Relaxed structures: MoO3

In MoO3, one Mo atom in 8 was replaced by V, Nb or Ta. All runs used one cell of 32 atoms, in which the atoms and the lattice relaxed.

V substituting for Mo in MoO3 (Pm-3m), 1 in 8, spin-polarized, relaxed in PBEsol (Quantum ESPRESSO):
{"group": "Pm-3m", "cell": {"a": 7.549}, "sites": [["Mo", "1b", 0.5, 0.5, 0.5], ["Mo", "3c", 0, 0.5, 0.5], ["Mo", "3d", 0, 0, 0.5], ["O", "6e", 0, 0, 0.2481], ["O", "6f", 0.25, 0.5, 0.5], ["O", "12h", 0, 0.2504, 0.5], ["V", "1a", 0, 0, 0]]}

Nb substituting for Mo in MoO3 (Pm-3m), 1 in 8, relaxed in PBEsol (Quantum ESPRESSO):
{"group": "Pm-3m", "cell": {"a": 7.608}, "sites": [["Mo", "1b", 0.5, 0.5, 0.5], ["Mo", "3c", 0, 0.5, 0.5], ["Mo", "3d", 0, 0, 0.5], ["Nb", "1a", 0, 0, 0], ["O", "6e", 0, 0, 0.2563], ["O", "6f", 0.2504, 0.5, 0.5], ["O", "12h", 0, 0.2512, 0.5]]}

Ta substituting for Mo in MoO3 (Pm-3m), 1 in 8, relaxed in PBEsol (Quantum ESPRESSO):
{"group": "R-3m", "cell": {"a": 10.762, "c": 13.178}, "sites": [["Mo", "3b", 0, 0, 0.5], ["Mo", "9d", 0, 0.5, 0.5], ["Mo", "9e", 0, 0.5, 0], ["O", "18h", 0.0832, 0.1664, 0.4168], ["O", "18h", 0.0855, 0.171, 0.9144], ["O", "36i", 0.0008, 0.2504, 0.2504], ["Ta", "3a", 0, 0, 0]]}
